Relaxed structures: KNaAl2Ge2

Hydrostatic pressure was applied to KNaAl2Ge2. The atoms and the lattice relaxed at each pressure.

KNaAl2Ge2 (P4mm), relaxed in optB86b-vdW (VASP):
{"group": "P4mm", "cell": {"a": 4.245, "c": 7.913}, "sites": [["Al", "2c", 0, 0.5, 0.0059], ["Ge", "1a", 0, 0, 0.8075], ["Ge", "1b", 0.5, 0.5, 0.207], ["K", "1b", 0.5, 0.5, 0.6382], ["Na", "1a", 0, 0, 0.3355]]}

KNaAl2Ge2 (P4mm), relaxed in r2SCAN (GPAW):
{"group": "P4mm", "cell": {"a": 4.216, "c": 8.03}, "sites": [["Al", "2c", 0, 0.5, 0.0078], ["Ge", "1a", 0, 0, 0.8168], ["Ge", "1b", 0.5, 0.5, 0.2035], ["K", "1b", 0.5, 0.5, 0.6382], ["Na", "1a", 0, 0, 0.326]]}

KNaAl2Ge2 (P4mm), at 2 GPa, relaxed in PBEsol (GPAW):
{"group": "P4mm", "cell": {"a": 4.168, "c": 7.61}, "sites": [["Al", "2c", 0, 0.5, 0.0043], ["Ge", "1a", 0, 0, 0.8003], ["Ge", "1b", 0.5, 0.5, 0.209], ["K", "1b", 0.5, 0.5, 0.6372], ["Na", "1a", 0, 0, 0.3449]]}

KNaAl2Ge2 (P4mm), at 2 GPa, relaxed in optB86b-vdW (VASP):
{"group": "P4mm", "cell": {"a": 4.189, "c": 7.644}, "sites": [["Al", "2c", 0, 0.5, 0.0041], ["Ge", "1a", 0, 0, 0.7984], ["Ge", "1b", 0.5, 0.5, 0.2105], ["K", "1b", 0.5, 0.5, 0.6362], ["Na", "1a", 0, 0, 0.3466]]}

KNaAl2Ge2 (P4mm), at 2 GPa, relaxed in r2SCAN (GPAW):
{"group": "P4mm", "cell": {"a": 4.174, "c": 7.701}, "sites": [["Al", "2c", 0, 0.5, 0.0054], ["Ge", "1a", 0, 0, 0.8056], ["Ge", "1b", 0.5, 0.5, 0.2071], ["K", "1b", 0.5, 0.5, 0.6352], ["Na", "1a", 0, 0, 0.3412]]}

KNaAl2Ge2 (P4mm), at 4 GPa, relaxed in PBEsol (GPAW):
{"group": "P4mm", "cell": {"a": 4.125, "c": 7.44}, "sites": [["Al", "2c", 0, 0.5, 0.0033], ["Ge", "1a", 0, 0, 0.7945], ["Ge", "1b", 0.5, 0.5, 0.2117], ["K", "1b", 0.5, 0.5, 0.6364], ["Na", "1a", 0, 0, 0.3507]]}

KNaAl2Ge2 (P4mm), at 4 GPa, relaxed in optB86b-vdW (VASP):
{"group": "P4mm", "cell": {"a": 4.144, "c": 7.483}, "sites": [["Al", "2c", 0, 0.5, 0.0033], ["Ge", "1a", 0, 0, 0.7932], ["Ge", "1b", 0.5, 0.5, 0.2129], ["K", "1b", 0.5, 0.5, 0.6355], ["Na", "1a", 0, 0, 0.3517]]}

KNaAl2Ge2 (P4mm), at 4 GPa, relaxed in r2SCAN (GPAW):
{"group": "P4mm", "cell": {"a": 4.134, "c": 7.519}, "sites": [["Al", "2c", 0, 0.5, 0.0043], ["Ge", "1a", 0, 0, 0.7994], ["Ge", "1b", 0.5, 0.5, 0.2094], ["K", "1b", 0.5, 0.5, 0.6342], ["Na", "1a", 0, 0, 0.3484]]}

KNaAl2Ge2 (P4mm), at 6 GPa, relaxed in PBEsol (GPAW):
{"group": "P4mm", "cell": {"a": 4.086, "c": 7.319}, "sites": [["Al", "2c", 0, 0.5, 0.0028], ["Ge", "1a", 0, 0, 0.7905], ["Ge", "1b", 0.5, 0.5, 0.214], ["K", "1b", 0.5, 0.5, 0.6361], ["Na", "1a", 0, 0, 0.3537]]}

KNaAl2Ge2 (P4mm), at 6 GPa, relaxed in optB86b-vdW (VASP):
{"group": "P4mm", "cell": {"a": 4.104, "c": 7.366}, "sites": [["Al", "2c", 0, 0.5, 0.0029], ["Ge", "1a", 0, 0, 0.7896], ["Ge", "1b", 0.5, 0.5, 0.2151], ["K", "1b", 0.5, 0.5, 0.6352], ["Na", "1a", 0, 0, 0.3544]]}

KNaAl2Ge2 (P4mm), at 6 GPa, relaxed in r2SCAN (GPAW):
{"group": "P4mm", "cell": {"a": 4.097, "c": 7.391}, "sites": [["Al", "2c", 0, 0.5, 0.0036], ["Ge", "1a", 0, 0, 0.7953], ["Ge", "1b", 0.5, 0.5, 0.2114], ["K", "1b", 0.5, 0.5, 0.6337], ["Na", "1a", 0, 0, 0.3524]]}

KNaAl2Ge2 (P4mm), at 6 GPa, relaxed in rev-vdW-DF2 (CP2K):
{"group": "P4mm", "cell": {"a": 4.112, "c": 7.371}, "sites": [["Al", "2c", 0, 0.5, 0.0026], ["Ge", "1a", 0, 0, 0.7895], ["Ge", "1b", 0.5, 0.5, 0.2146], ["K", "1b", 0.5, 0.5, 0.6352], ["Na", "1a", 0, 0, 0.3555]]}

KNaAl2Ge2 (P4mm), at 8 GPa, relaxed in PBEsol (GPAW):
{"group": "P4mm", "cell": {"a": 4.051, "c": 7.222}, "sites": [["Al", "2c", 0, 0.5, 0.0025], ["Ge", "1a", 0, 0, 0.7874], ["Ge", "1b", 0.5, 0.5, 0.216], ["K", "1b", 0.5, 0.5, 0.6359], ["Na", "1a", 0, 0, 0.3557]]}

KNaAl2Ge2 (P4mm), at 8 GPa, relaxed in optB86b-vdW (VASP):
{"group": "P4mm", "cell": {"a": 4.068, "c": 7.27}, "sites": [["Al", "2c", 0, 0.5, 0.0026], ["Ge", "1a", 0, 0, 0.7867], ["Ge", "1b", 0.5, 0.5, 0.217], ["K", "1b", 0.5, 0.5, 0.635], ["Na", "1a", 0, 0, 0.3561]]}

KNaAl2Ge2 (P4mm), at 8 GPa, relaxed in r2SCAN (GPAW):
{"group": "P4mm", "cell": {"a": 4.064, "c": 7.291}, "sites": [["Al", "2c", 0, 0.5, 0.0032], ["Ge", "1a", 0, 0, 0.7922], ["Ge", "1b", 0.5, 0.5, 0.2131], ["K", "1b", 0.5, 0.5, 0.6334], ["Na", "1a", 0, 0, 0.3549]]}

KNaAl2Ge2 (P4mm), at 8 GPa, relaxed in rev-vdW-DF2 (CP2K):
{"group": "P4mm", "cell": {"a": 4.075, "c": 7.275}, "sites": [["Al", "2c", 0, 0.5, 0.0025], ["Ge", "1a", 0, 0, 0.787], ["Ge", "1b", 0.5, 0.5, 0.2166], ["K", "1b", 0.5, 0.5, 0.6352], ["Na", "1a", 0, 0, 0.3562]]}
